Relaxed structures: BaMgO2

Hydrostatic pressure was applied to BaMgO2. The atoms and the lattice relaxed at each pressure.

BaMgO2 (P4/nmm), at 4 GPa, relaxed in HSE06 (VASP):
{"group": "P4/nmm", "origin": 2, "cell": {"a": 3.885, "c": 7.663}, "sites": [["Ba", "2c", 0.25, 0.25, 0.6781], ["Mg", "2c", 0.25, 0.25, 0.0799], ["O", "2a", 0.25, 0.75, 0], ["O", "2c", 0.25, 0.25, 0.3414]]}

BaMgO2 (P4/nmm), at 4 GPa, relaxed in PBEsol (VASP):
{"group": "P4/nmm", "origin": 2, "cell": {"a": 3.876, "c": 7.615}, "sites": [["Ba", "2c", 0.25, 0.25, 0.6781], ["Mg", "2c", 0.25, 0.25, 0.0807], ["O", "2a", 0.25, 0.75, 0], ["O", "2c", 0.25, 0.25, 0.344]]}

BaMgO2 (P4/nmm), at 4 GPa, relaxed in r2SCAN (VASP):
{"group": "P4/nmm", "origin": 2, "cell": {"a": 3.889, "c": 7.672}, "sites": [["Ba", "2c", 0.25, 0.25, 0.6783], ["Mg", "2c", 0.25, 0.25, 0.0791], ["O", "2a", 0.25, 0.75, 0], ["O", "2c", 0.25, 0.25, 0.3402]]}

BaMgO2 (P4/nmm), at 8 GPa, relaxed in HSE06 (VASP):
{"group": "P4/nmm", "origin": 2, "cell": {"a": 3.849, "c": 7.562}, "sites": [["Ba", "2c", 0.25, 0.25, 0.679], ["Mg", "2c", 0.25, 0.25, 0.0803], ["O", "2a", 0.25, 0.75, 0], ["O", "2c", 0.25, 0.25, 0.3426]]}

BaMgO2 (P4/nmm), at 8 GPa, relaxed in PBEsol (VASP):
{"group": "P4/nmm", "origin": 2, "cell": {"a": 3.839, "c": 7.516}, "sites": [["Ba", "2c", 0.25, 0.25, 0.6793], ["Mg", "2c", 0.25, 0.25, 0.0811], ["O", "2a", 0.25, 0.75, 0], ["O", "2c", 0.25, 0.25, 0.3452]]}

BaMgO2 (P4/nmm), at 8 GPa, relaxed in r2SCAN (VASP):
{"group": "P4/nmm", "origin": 2, "cell": {"a": 3.853, "c": 7.571}, "sites": [["Ba", "2c", 0.25, 0.25, 0.6792], ["Mg", "2c", 0.25, 0.25, 0.0795], ["O", "2a", 0.25, 0.75, 0], ["O", "2c", 0.25, 0.25, 0.3415]]}

BaMgO2 (P4/nmm), at 12 GPa, relaxed in HSE06 (VASP):
{"group": "P4/nmm", "origin": 2, "cell": {"a": 3.817, "c": 7.475}, "sites": [["Ba", "2c", 0.25, 0.25, 0.68], ["Mg", "2c", 0.25, 0.25, 0.0806], ["O", "2a", 0.25, 0.75, 0], ["O", "2c", 0.25, 0.25, 0.3438]]}

BaMgO2 (P4/nmm), at 12 GPa, relaxed in PBEsol (VASP):
{"group": "P4/nmm", "origin": 2, "cell": {"a": 3.806, "c": 7.432}, "sites": [["Ba", "2c", 0.25, 0.25, 0.6803], ["Mg", "2c", 0.25, 0.25, 0.0814], ["O", "2a", 0.25, 0.75, 0], ["O", "2c", 0.25, 0.25, 0.3463]]}

BaMgO2 (P4/nmm), at 12 GPa, relaxed in r2SCAN (VASP):
{"group": "P4/nmm", "origin": 2, "cell": {"a": 3.822, "c": 7.485}, "sites": [["Ba", "2c", 0.25, 0.25, 0.68], ["Mg", "2c", 0.25, 0.25, 0.0798], ["O", "2a", 0.25, 0.75, 0], ["O", "2c", 0.25, 0.25, 0.3426]]}

BaMgO2 (P4/nmm), at 16 GPa, relaxed in HSE06 (VASP):
{"group": "P4/nmm", "origin": 2, "cell": {"a": 3.788, "c": 7.399}, "sites": [["Ba", "2c", 0.25, 0.25, 0.6808], ["Mg", "2c", 0.25, 0.25, 0.0809], ["O", "2a", 0.25, 0.75, 0], ["O", "2c", 0.25, 0.25, 0.3448]]}

BaMgO2 (P4/nmm), at 16 GPa, relaxed in PBEsol (VASP):
{"group": "P4/nmm", "origin": 2, "cell": {"a": 3.777, "c": 7.359}, "sites": [["Ba", "2c", 0.25, 0.25, 0.6813], ["Mg", "2c", 0.25, 0.25, 0.0818], ["O", "2a", 0.25, 0.75, 0], ["O", "2c", 0.25, 0.25, 0.3472]]}

BaMgO2 (P4/nmm), at 16 GPa, relaxed in r2SCAN (VASP):
{"group": "P4/nmm", "origin": 2, "cell": {"a": 3.793, "c": 7.409}, "sites": [["Ba", "2c", 0.25, 0.25, 0.6808], ["Mg", "2c", 0.25, 0.25, 0.0801], ["O", "2a", 0.25, 0.75, 0], ["O", "2c", 0.25, 0.25, 0.3436]]}
